Trigonal K5CuAs2 from first principles

K5CuAs2 was built from Cs5CuAs2 (R-3m) by replacing Cs by K.

How was it computed?
VASP relaxed the cell in HSE06, with PBE PAW potentials (K_sv, Cu, As), a 500 eV cutoff, Gaussian smearing of 0.02 eV, 25% exact exchange screened at 0.2 1/Å, and energies, forces and stresses corrected to twice the k-points along each axis by r2SCAN's change. A copy was also relaxed with r2SCAN (VASP) and the machine-learned potential MACE-MPA-0.

Computing times, on virtual CPUs of a shared Intel Xeon server
Method | k-points | One run
HSE06 (VASP) | 3×3×3 | 4.6 min on 12 CPUs
r2SCAN (VASP) | 6×6×6 | 2.7 min on 6 CPUs
r2SCAN+D3(BJ) (VASP) | 6×6×6 | 10 min on 2 CPUs
HSE12s (VASP) | 3×3×3 | 2.9 min on 16 CPUs
MACE-MPA-0 | n/a | under 1 s on 1 CPU
One run is the wall time to compute the 8-atom cell from scratch, at fixed geometry with those k-points, plus any analysis of its bands, orbitals and charges, which differs between methods. Semilocal runs correct the energies, forces and stresses of HSE06 (VASP) for a coarse k-mesh, and a single run's time leaves them out.

The HSE06 k-mesh is coarse, which can put its gap about 0.05 eV off.

Where are the atoms?
The crystal is trigonal (R-3m). Its primitive cell in extended XYZ format, in Å:
8
Lattice="-2.8557 4.9463 0 2.8557 4.9463 0 -2.8557 -1.6488 -8.8866" pbc="T T T"
Cu -2.856 1.649 -4.443
As -2.856 1.649 -6.774
As 0 6.595 -2.113
K 0 0 0
K 0 3.298 -5.315
K -2.856 4.946 -3.571
K 0 3.298 -1.343
K -2.856 4.946 -7.544

What does the calculation predict?
Method | Band gap (eV) | Formation energy (eV/atom) | Volume per atom (Å³) | Bulk modulus (GPa)
HSE06 | 1.30 | −0.397 | 31.38 | n/a
r2SCAN | 1.13 | −0.462 | 30.81 | n/a
MACE-MPA-0 | n/a | −0.331 | 31.48 | 15

In HSE06 the gap is indirect; the conduction edge is mainly As s, K s and Cu d. GAM typically makes a semiconductor's gap 0.7 eV too narrow. GAM in the program VASP disagrees on the band gap, giving 0.19 eV. Local-orbital LDA in the program SIESTA disagrees on the band gap, giving 0.43 eV.

What is known of its stability?
At 0 K, MACE-MPA-0 finds no imaginary vibration in a supercell of 32 atoms.